Computed properties of Nb2AsP (Imm2)

The starting structure is that of NbP (I4_1md), with half of the P replaced by As in one ordered arrangement.

VASP relaxed the cell in PBEsol, with PBE PAW potentials (P, As, Nb_sv), a 450 eV cutoff, Gaussian smearing of 0.1 eV. A copy was also relaxed with the machine-learned potential MACE-MPA-0 and PW91 (Quantum ESPRESSO).

Computing times, on virtual CPUs of a shared server
Method | k-points | One run
PBEsol (VASP) | 11×11×11 | not given
PW91 (Quantum ESPRESSO) | 11×11×11 | 2 min on 4 CPUs
LAK (VASP) | 11×11×11 | not given
MACE-MPA-0 | n/a | under 1 s on 1 CPU
One run is the wall time to compute the 4-atom cell from scratch, at fixed geometry with those k-points, plus any analysis of its bands, orbitals and charges, which differs between methods.

The density of states is a broadened average over interpolated bands, and can be 20% or more from the value at the Fermi level itself. The orbitals' densities at the program's own Fermi level add up to more than the PBEsol density of states. Two such values in three are over 10% too low, and some by half. The formation energy's elemental references include orthorhombic P. The Fermi velocity is from interpolated bands, which at times puts it 10 to 20% too low.

The crystal is orthorhombic (Imm2). Its primitive cell in extended XYZ format, in Å:
4
Lattice="0 -3.3545 0 -3.4028 0 0 1.7014 -1.6773 -5.7229" pbc="T T T"
P -1.701 -1.677 -4.783
As 0 -1.677 -1.916
Nb 0 -3.355 -5.669
Nb -1.701 -3.355 -2.909

Property | Method and value
Formation energy (eV/atom) | PBEsol gives −0.921, MACE-MPA-0 gives −0.812, PW91 gives −0.849
Volume per atom (Å³) | PBEsol gives 16.33, MACE-MPA-0 gives 16.50, PW91 gives 16.90
Bulk modulus (GPa) | MACE-MPA-0 gives 197
Density of states at E_F (states/eV per atom) | PBEsol gives 0.17, PW91 gives 0.19
Mean Fermi velocity (10⁵ m/s) | PBEsol gives 3.1, PW91 gives 3.0

It has no band gap in PBEsol, and the states at the Fermi level are mainly Nb d. With 15×15×15 k-points in place of 11×11×11, PBEsol gives a mean Fermi velocity of 3.5 × 10⁵ m/s.

At 0 K, MACE-MPA-0 finds no imaginary vibration in a supercell of 16 atoms.